Relaxed structures: TlGaSe2

One point defect at a time was put into TlGaSe2: Tl-on-Ga antisite; H interstitial. The perfect cell has 32 atoms. Its lattice was held, and the atoms relaxed.

TlGaSe2 (P-6m2), relaxed in PBE+D3(BJ) (VASP):
{"group": "P-6m2", "cell": {"a": 3.954, "c": 16.315}, "sites": [["Ga", "2g", 0, 0, 0.0751], ["Se", "2g", 0, 0, 0.3252], ["Se", "2h", "1/3", "2/3", 0.1416], ["Tl", "2h", "1/3", "2/3", 0.413]]}

A neutral Tl-on-Ga antisite in TlGaSe2 (P-6m2), 32-atom cell, relaxed in PBE+D3(BJ) (VASP):
{"group": "P3m1", "cell": {"a": 7.909, "c": 16.315}, "sites": [["Ga", "1b", "1/3", "2/3", 0.9028], ["Ga", "3d", 0.3327, 0.1663, 0.9279], ["Ga", "3d", 0.3407, 0.1703, 0.0787], ["Se", "1a", 0, 0, 0.1402], ["Se", "1a", 0, 0, 0.8606], ["Se", "1b", "1/3", "2/3", 0.3255], ["Se", "1b", "1/3", "2/3", 0.6748], ["Se", "3d", 0.3323, 0.1662, 0.3262], ["Se", "3d", 0.3335, 0.1667, 0.6751], ["Se", "3d", 0.5054, 0.0108, 0.8544], ["Se", "3d", 0.5072, 0.0144, 0.148], ["Tl", "1a", 0, 0, 0.4142], ["Tl", "1a", 0, 0, 0.5876], ["Tl", "1b", "1/3", "2/3", 0.0628], ["Tl", "3d", 0.0001, 0.5001, 0.4132], ["Tl", "3d", 0.5003, 0.0006, 0.5871]]}

A neutral H interstitial in TlGaSe2 (P-6m2), 32-atom cell, relaxed in PBE+D3(BJ) (VASP):
33
Lattice="7.9086 0 0 -3.9543 6.849 0 0 0 16.315" pbc="T T T"
Ga 3.884 0.006 1.2
Ga 7.818 0.05 1.188
Ga 1.87 3.484 1.204
Ga 5.889 3.48 1.196
Se 3.894 2.317 2.22
Se -0.079 2.327 2.293
Se 1.9 5.75 2.294
Se -2.066 5.756 2.275
Se 7.575 0.194 5.078
Se 2.034 3.405 5.089
Tl 4.482 2.008 5.305
H -3.069 6.188 5.268
Se -1.666 4.004 5.692
Se -0.378 6.352 5.691
Tl 2.016 5.517 6.743
Tl 0.256 2.319 6.782
Tl -2.297 5.869 7.896
Tl 3.723 2.421 8.564
Tl 2.032 5.605 9.619
Tl 0.133 2.292 9.666
Se 4.152 0.394 10.735
Se 5.697 3.091 10.722
Se 2.169 3.34 11
Se 7.726 0.097 11.208
Tl -1.808 5.633 11.163
Se -0.058 2.338 13.947
Se 1.898 5.728 13.949
Se 3.883 2.322 13.963
Se -2.029 5.737 14.113
Ga 3.953 0.068 15.08
Ga 7.77 0.078 15.052
Ga 5.87 3.389 15.076
Ga 1.911 3.461 15.072
